Relaxed structures: Li2B4O7

In Li2B4O7, one O atom in 28 (site 3 of 4) was replaced by F or As. All runs used one cell of 52 atoms, in which the atoms and the lattice relaxed.

Li2B4O7 (I41cd), relaxed in HSE06:
{"group": "I4_1cd", "cell": {"a": 9.467, "c": 10.744}, "sites": [["B", "16b", 0.0474, 0.1136, 0.3357], ["B", "16b", 0.0793, 0.3312, 0.2025], ["Li", "16b", 0.1674, 0.1814, 0.5854], ["O", "8a", 0, 0, 0.2593], ["O", "16b", 0.063, 0.3463, 0.6817], ["O", "16b", 0.0747, 0.1748, 0.9051], ["O", "16b", 0.1281, 0.2215, 0.2708]]}

Li2B4O7 (I41cd), relaxed in PBEsol:
{"group": "I4_1cd", "cell": {"a": 9.467, "c": 10.552}, "sites": [["B", "16b", 0.0507, 0.1129, 0.3341], ["B", "16b", 0.0837, 0.3316, 0.202], ["Li", "16b", 0.1594, 0.175, 0.5913], ["O", "8a", 0, 0, 0.255], ["O", "16b", 0.0597, 0.3446, 0.6819], ["O", "16b", 0.0703, 0.1774, 0.9056], ["O", "16b", 0.1344, 0.2196, 0.2686]]}

Li2B4O7 (I41cd), relaxed in r2SCAN:
{"group": "I4_1cd", "cell": {"a": 9.445, "c": 10.477}, "sites": [["B", "16b", 0.052, 0.1128, 0.3336], ["B", "16b", 0.0852, 0.3317, 0.202], ["Li", "16b", 0.1572, 0.173, 0.5925], ["O", "8a", 0, 0, 0.2542], ["O", "16b", 0.0581, 0.3439, 0.6817], ["O", "16b", 0.069, 0.1777, 0.9061], ["O", "16b", 0.136, 0.2193, 0.268]]}

As substituting for O (site 3 of 4) in Li2B4O7 (I41cd), 1 in 28, spin-polarized, relaxed in HSE06:
52
Lattice="-4.7658 4.7549 5.5256 4.6924 -4.7977 5.5004 4.8916 4.9233 -5.5641" pbc="T T T"
O 3.794 2.851 -2.551
Li 6.701 1.972 -2.069
Li 1.937 3.205 -2.125
B 4.504 3.87 -1.805
O 5.689 3.325 -1.07
O 3.464 4.265 -0.767
B 3.232 5.598 -0.537
As 8.579 1.091 -0.094
O 2.625 1.116 0.063
O -0.009 4.827 0.193
O 2.143 5.973 0.177
Li 1.668 7.831 0.648
B 5.801 -0.475 0.833
B 3.592 0.372 0.84
Li 3.07 3.005 0.766
B 1.132 5.233 0.936
O 3.049 -0.848 1.509
O 6.271 0.657 1.654
O 1.666 4.028 1.653
O 5.334 -1.518 1.808
O 4 1.362 1.902
B 3.994 -1.706 2.019
O 0.745 6.294 1.985
B 5.34 1.526 2.151
O -0.616 3.612 2.234
B -0.581 6.554 2.226
B 0.715 3.263 2.287
O 5.829 2.578 2.85
O 4.69 4.706 2.765
O 0.001 0.05 2.968
O 1.102 2.205 3.049
Li 2.922 1.739 3.63
B 5.197 3.667 3.589
O 5.796 -3.222 3.846
B 0.399 1.134 3.766
Li -1.051 3.529 4.241
O -0.794 1.642 4.547
O 4.081 3.101 4.455
O -3.275 4.055 4.568
B -3.04 5.414 4.677
O 1.442 0.694 4.781
B 1.587 -0.642 5.087
B 3.281 3.966 5.167
O -0.068 4.701 5.531
O 2.067 3.546 5.623
O 2.512 -1.017 5.997
Li 1.63 1.788 6.378
B 3.612 -0.273 6.579
O 3.125 0.963 7.218
Li 2.627 -2.504 7.32
O -1.172 1.983 8.271
B -0.329 1.031 8.988

As substituting for O (site 3 of 4) in Li2B4O7 (I41cd), 1 in 28, spin-polarized, relaxed in PBEsol:
52
Lattice="-4.7542 4.7681 5.4911 4.6869 -4.7898 5.4528 4.8753 4.9108 -5.5107" pbc="T T T"
O 3.73 2.856 -2.538
Li 1.89 3.266 -2.055
Li 6.656 1.899 -1.997
B 4.465 3.866 -1.794
O 5.637 3.293 -1.044
O 3.426 4.283 -0.756
B 3.214 5.629 -0.533
As 8.584 1.067 -0.073
O 2.629 1.164 0.058
O -0.019 4.832 0.179
O 2.118 6.023 0.173
Li 1.597 7.877 0.702
B 5.796 -0.485 0.814
B 3.591 0.398 0.828
Li 3.12 3.049 0.813
B 1.12 5.261 0.93
O 3.022 -0.819 1.496
O 6.295 0.641 1.644
O 1.684 4.065 1.651
O 5.31 -1.518 1.796
O 4.015 1.379 1.899
B 3.958 -1.703 1.991
O 0.717 6.313 1.986
B 5.365 1.526 2.14
O -0.6 3.6 2.231
B -0.621 6.555 2.222
B 0.744 3.27 2.277
O 4.687 4.694 2.724
O 5.871 2.578 2.839
O 0.005 0.053 2.918
O 1.151 2.193 3.012
B 5.22 3.668 3.565
B 0.418 1.137 3.724
Li 2.959 1.696 3.654
O 5.757 -3.194 3.801
Li -1.097 3.562 4.213
O 4.113 3.087 4.439
O -0.776 1.674 4.497
O -3.233 4.082 4.532
B -3.037 5.455 4.65
O 1.444 0.68 4.755
B 1.574 -0.667 5.053
B 3.299 3.957 5.145
O -0.057 4.731 5.475
O 2.068 3.53 5.574
O 2.515 -1.059 5.949
Li 1.583 1.772 6.367
B 3.604 -0.286 6.53
O 3.088 0.943 7.179
Li 2.687 -2.545 7.301
O -1.208 1.976 8.182
B -0.346 1.035 8.894

As substituting for O (site 3 of 4) in Li2B4O7 (I41cd), 1 in 28, spin-polarized, relaxed in r2SCAN:
52
Lattice="-4.7538 4.7661 5.4788 4.676 -4.7866 5.4305 4.872 4.9049 -5.4974" pbc="T T T"
O 3.72 2.858 -2.536
Li 1.88 3.274 -2.05
Li 6.642 1.901 -2.002
B 4.453 3.865 -1.792
O 5.622 3.292 -1.039
O 3.415 4.288 -0.756
B 3.203 5.63 -0.534
As 8.555 1.064 -0.096
O 2.634 1.168 0.043
O -0.03 4.828 0.183
O 2.105 6.021 0.163
Li 1.582 7.875 0.69
B 5.789 -0.496 0.809
B 3.59 0.403 0.815
Li 3.126 3.058 0.822
B 1.111 5.262 0.923
O 3.018 -0.817 1.48
O 6.281 0.618 1.658
O 1.676 4.071 1.651
O 5.29 -1.532 1.773
O 4.016 1.376 1.89
B 3.944 -1.709 1.969
O 0.703 6.319 1.975
B 5.361 1.513 2.139
O -0.596 3.599 2.234
B -0.63 6.556 2.219
B 0.744 3.272 2.278
O 4.678 4.681 2.704
O 5.865 2.567 2.828
O 0.002 0.056 2.915
O 1.15 2.194 3.003
B 5.219 3.66 3.543
B 0.418 1.139 3.713
Li 2.957 1.682 3.652
O 5.749 -3.197 3.768
Li -1.106 3.558 4.199
O 4.115 3.083 4.432
O -0.78 1.675 4.487
O -3.219 4.09 4.508
B -3.019 5.459 4.617
O 1.439 0.675 4.744
B 1.561 -0.668 5.046
B 3.292 3.946 5.128
O -0.055 4.73 5.458
O 2.067 3.521 5.562
O 2.495 -1.056 5.945
Li 1.57 1.768 6.352
B 3.585 -0.287 6.514
O 3.076 0.941 7.163
Li 2.685 -2.55 7.28
O -1.219 1.966 8.138
B -0.354 1.031 8.852
